Crystal record: CoNiAlSi2 (P2/c)

CoNiAlSi2 was built from Co2AlSi2 (P-3m1) by making a 2 + 2 superlattice of Co and Ni (11-20) planes.

We optimised the atoms and lattice with plane-wave r2SCAN in our DFT code, keeping the symmetry. We then ran the hybrid HSE06 (our DFT code) on the result. For comparison we relaxed it with PBEsol (our DFT code) and the machine-learned potential SevenNet-l3i5.

Computing times, on virtual CPUs of a shared AMD EPYC server
Method | k-points | One run
r2SCAN (our DFT code) | 7×5×4 | 2.3 min on 1 CPU
r2SCAN (GPAW) | 7×5×4 | not given
PBEsol (our DFT code) | 7×5×4 | 94 s on 1 CPU
HSE06 (our DFT code) | 7×5×4 | 1.7 min on 8 CPUs
HSEsol (our DFT code) | 7×5×4 | 2.3 min on 8 CPUs
SevenNet-l3i5 | n/a | under 1 s on 1 CPU
One run is the wall time to compute the 20-atom cell from scratch, at fixed geometry with those k-points, plus any analysis of its bands, orbitals and charges, which differs between methods.

The properties listed below are for a state with no moment on Co or Ni. HSE06 tends to make a metal's bands too wide and its moments too large, so a GGA is often nearer to measurement. The density of states is a broadened average over interpolated bands, and can be 20% or more from the value at the Fermi level itself.

{"space_group": "P2/c (No. 13)", "abc_angstrom": [4.56, 7.886, 6.818], "angles": [90, 90.08, 90], "sites": [["Al", "2e", 0, 0.1283, 0.25], ["Al", "2e", 0, 0.6227, 0.25], ["Si", "4g", 0.3504, 0.1315, 0.5795], ["Si", "4g", 0.3472, 0.3832, 0.089], ["Ni", "4g", 0.1598, 0.1222, 0.9147], ["Co", "4g", 0.1612, 0.3727, 0.4191]]}

Property | r2SCAN | HSE06 | PBEsol | SevenNet-l3i5
Formation energy (eV/atom) | −0.480 | n/a | −0.586 | −0.534
Volume per atom (Å³) | 12.26 | n/a | 12.27 | 12.67
Bulk modulus (GPa) | n/a | n/a | n/a | 136
Density of states within 0.4 eV of E_F (states/eV per atom) | 0.21 | 0.15 | 0.23 | n/a

It has no band gap in r2SCAN. It has none in HSE06 or HSEsol either.

At 0 K, SevenNet-l3i5 finds no imaginary vibration in a supercell of 80 atoms.